Relaxed structures: W4Mo

Biaxial strain was applied to W4Mo in the (100) plane. Positive strain is tensile. Indices refer to the conventional cell of the ordered crystal (C2/m). On the cubic axes of the simpler crystal in which Mo and W aren't told apart, (100) is of the type {211}. The atoms and the rest of the lattice relaxed, so that the only stress is the imposed one.

W4Mo (C2/m), +0.8% biaxial strain in the (100) plane, relaxed in PBEsol (VASP):
{"group": "C2/m", "cell": {"a": 12.899, "b": 4.485, "c": 2.758, "beta": 98.09}, "sites": [["Mo", "2c", 0, 0, 0.5], ["W", "4i", 0.0999, 0.5, 0.8983], ["W", "4i", 0.1998, 0, 0.3003]]}

W4Mo (C2/m), +1.6% biaxial strain in the (100) plane, relaxed in PBEsol (VASP):
{"group": "C2/m", "cell": {"a": 12.822, "b": 4.521, "c": 2.78, "beta": 98.22}, "sites": [["Mo", "2c", 0, 0, 0.5], ["W", "4i", 0.0999, 0.5, 0.8986], ["W", "4i", 0.1998, 0, 0.3004]]}

W4Mo (C2/m), +2.4% biaxial strain in the (100) plane, relaxed in PBEsol (VASP):
{"group": "C2/m", "cell": {"a": 12.748, "b": 4.556, "c": 2.802, "beta": 98.36}, "sites": [["Mo", "2c", 0, 0, 0.5], ["W", "4i", 0.0999, 0.5, 0.8989], ["W", "4i", 0.1998, 0, 0.3005]]}

W4Mo (C2/m), +2.4% biaxial strain in the (100) plane, other dimensions held, relaxed in PBEsol (VASP):
{"group": "C2/m", "cell": {"a": 12.988, "b": 4.556, "c": 2.802, "beta": 98.19}, "sites": [["Mo", "2c", 0, 0, 0.5], ["W", "4i", 0.0999, 0.5, 0.8988], ["W", "4i", 0.1999, 0, 0.3002]]}
